Relaxed structures: La6Ag5Al

Films of La6Ag5Al were cut with (010) or (100) faces. Each has the bulk's composition, and bare surfaces. Indices refer to the conventional cell of the ordered crystal (Cmmm). On the cubic axes of the simpler crystal in which Al and Ag aren't told apart, (010) is of the type {110} and (100) is of the type {110}. The in-plane lattice was held at the bulk's, and all atoms relaxed.

La6Ag5Al (Cmmm), relaxed in PBEsol:
{"group": "Cmmm", "cell": {"a": 5.268, "b": 15.904, "c": 7.58}, "sites": [["Ag", "2b", 0, 0.5, 0], ["Ag", "4i", 0, 0.1676, 0], ["Ag", "4j", 0, 0.1541, 0.5], ["Al", "2c", 0, 0.5, 0.5], ["La", "4k", 0, 0, 0.2416], ["La", "8n", 0, 0.3308, 0.2546]]}

The (010) surface of La6Ag5Al (Cmmm), 8.0 Å film, relaxed in r2SCAN:
12
Lattice="7.699 0 0 0 5.367 0 0 0 18.384" pbc="T T F"
La 1.955 0 6.56
La 5.744 0 6.56
Ag 0 2.684 6.678
Ag 3.849 2.684 6.783
Ag 0 0 9.192
Al 3.849 0 9.192
La 1.891 2.684 9.192
La 5.808 2.684 9.192
Ag 3.849 2.684 11.601
Ag 0 2.684 11.706
La 1.955 0 11.824
La 5.744 0 11.824

The (010) surface of La6Ag5Al (Cmmm), 8.0 Å film, relaxed in PBEsol:
12
Lattice="7.5775 0 0 0 5.269 0 0 0 18.384" pbc="T T F"
La 1.918 0 6.569
La 5.659 0 6.569
Ag 0 2.634 6.696
Ag 3.789 2.634 6.842
Ag 0 0 9.192
Al 3.789 0 9.192
La 1.845 2.634 9.192
La 5.732 2.634 9.192
Ag 3.789 2.634 11.542
Ag 0 2.634 11.688
La 1.918 0 11.815
La 5.659 0 11.815

The (100) surface of La6Ag5Al (Cmmm), 7.9 Å film, relaxed in r2SCAN:
36
Lattice="16.1711 0 0 0 7.699 0 0 0 18.2706" pbc="T T F"
Al 0 3.849 6.322
La 2.631 1.969 6.448
La 13.54 1.969 6.448
La 2.631 5.73 6.448
La 13.54 5.73 6.448
La 8.086 1.93 6.533
La 8.086 5.769 6.533
Ag 5.356 0 6.624
Ag 10.815 0 6.624
Ag 0 0 6.732
Ag 5.429 3.849 6.712
Ag 10.743 3.849 6.712
Ag 2.654 0 9.135
Ag 8.086 0 9.135
Ag 13.517 0 9.135
La 5.356 1.901 9.135
La 10.816 1.901 9.135
La 0 1.981 9.135
Ag 2.699 3.849 9.135
Al 8.086 3.849 9.135
Ag 13.473 3.849 9.135
La 0 5.718 9.135
La 5.356 5.798 9.135
La 10.816 5.798 9.135
Ag 0 0 11.539
Ag 5.356 0 11.646
Ag 10.815 0 11.646
Ag 5.429 3.849 11.559
Ag 10.743 3.849 11.559
La 8.086 1.93 11.738
La 8.086 5.769 11.738
La 2.631 1.969 11.823
La 13.54 1.969 11.823
La 2.631 5.73 11.823
La 13.54 5.73 11.823
Al 0 3.849 11.948

The (100) surface of La6Ag5Al (Cmmm), 7.9 Å film, relaxed in PBEsol:
36
Lattice="15.9071 0 0 0 7.5775 0 0 0 18.2706" pbc="T T F"
Al 0 3.789 6.401
La 2.61 1.928 6.487
La 7.954 1.885 6.542
La 13.298 1.928 6.487
La 2.61 5.649 6.487
La 13.298 5.649 6.487
La 7.954 5.693 6.542
Ag 5.278 0 6.652
Ag 10.629 0 6.652
Ag 0 0 6.761
Ag 5.36 3.789 6.759
Ag 10.547 3.789 6.759
Ag 2.608 0 9.135
Ag 7.954 0 9.135
Ag 13.299 0 9.135
La 0 1.948 9.135
La 5.269 1.863 9.135
La 10.638 1.863 9.135
Ag 2.642 3.789 9.135
Al 7.954 3.789 9.135
Ag 13.265 3.789 9.135
La 0 5.629 9.135
La 5.269 5.714 9.135
La 10.638 5.714 9.135
Ag 0 0 11.509
Ag 5.36 3.789 11.512
Ag 10.547 3.789 11.512
Ag 5.278 0 11.619
Ag 10.629 0 11.619
La 7.954 1.885 11.729
La 7.954 5.693 11.729
La 2.61 1.928 11.784
La 13.298 1.928 11.784
La 2.61 5.649 11.784
La 13.298 5.649 11.784
Al 0 3.789 11.87
